Relaxed structures: SnGe3

In SnGe3, every Sn atom was replaced by Si or Pb. Each began in the structure of SnGe3, and the atoms and the lattice relaxed within its symmetry.

SnGe3 (P-4m2), relaxed in r2SCAN+rVV10 (our DFT code):
{"group": "P-4m2", "cell": {"a": 4.154, "c": 5.905}, "sites": [["Ge", "1c", 0.5, 0.5, 0.5], ["Ge", "2g", 0, 0.5, 0.2678], ["Sn", "1a", 0, 0, 0]]}

SnGe3 (P-4m2), relaxed in LDA (CP2K):
{"group": "P-4m2", "cell": {"a": 4.104, "c": 5.822}, "sites": [["Ge", "1c", 0.5, 0.5, 0.5], ["Ge", "2g", 0, 0.5, 0.2668], ["Sn", "1a", 0, 0, 0]]}

SiGe3 (P-4m2), relaxed in WC (GPAW):
{"group": "P-4m2", "cell": {"a": 3.974, "c": 5.617}, "sites": [["Ge", "1c", 0.5, 0.5, 0.5], ["Ge", "2g", 0, 0.5, 0.2442], ["Si", "1a", 0, 0, 0]]}

SiGe3 (P-4m2), relaxed in r2SCAN+rVV10 (our DFT code):
{"group": "P-4m2", "cell": {"a": 3.955, "c": 5.59}, "sites": [["Ge", "1c", 0.5, 0.5, 0.5], ["Ge", "2g", 0, 0.5, 0.2444], ["Si", "1a", 0, 0, 0]]}

PbGe3 (P-4m2), relaxed in PBEsol (our DFT code):
{"group": "P-4m2", "cell": {"a": 4.218, "c": 6.077}, "sites": [["Ge", "1c", 0.5, 0.5, 0.5], ["Ge", "2g", 0, 0.5, 0.2756], ["Pb", "1a", 0, 0, 0]]}

PbGe3 (P-4m2), relaxed in r2SCAN+rVV10 (our DFT code):
{"group": "P-4m2", "cell": {"a": 4.206, "c": 6.05}, "sites": [["Ge", "1c", 0.5, 0.5, 0.5], ["Ge", "2g", 0, 0.5, 0.2753], ["Pb", "1a", 0, 0, 0]]}

PbGe3 (P-4m2), relaxed in LDA (CP2K):
{"group": "P-4m2", "cell": {"a": 4.146, "c": 5.912}, "sites": [["Ge", "1c", 0.5, 0.5, 0.5], ["Ge", "2g", 0, 0.5, 0.272], ["Pb", "1a", 0, 0, 0]]}

PbGe3 (P-4m2), held on the lattice of SnGe3, relaxed in PBEsol (our DFT code):
{"group": "P-4m2", "cell": {"a": 4.167, "c": 5.918}, "sites": [["Ge", "1c", 0.5, 0.5, 0.5], ["Ge", "2g", 0, 0.5, 0.276], ["Pb", "1a", 0, 0, 0]]}

PbGe3 (P-4m2), held on the lattice of SnGe3, relaxed in r2SCAN+rVV10 (our DFT code):
{"group": "P-4m2", "cell": {"a": 4.154, "c": 5.905}, "sites": [["Ge", "1c", 0.5, 0.5, 0.5], ["Ge", "2g", 0, 0.5, 0.2757], ["Pb", "1a", 0, 0, 0]]}

PbGe3 (P-4m2), held on the lattice of SnGe3, relaxed in LDA (CP2K):
{"group": "P-4m2", "cell": {"a": 4.104, "c": 5.822}, "sites": [["Ge", "1c", 0.5, 0.5, 0.5], ["Ge", "2g", 0, 0.5, 0.2724], ["Pb", "1a", 0, 0, 0]]}
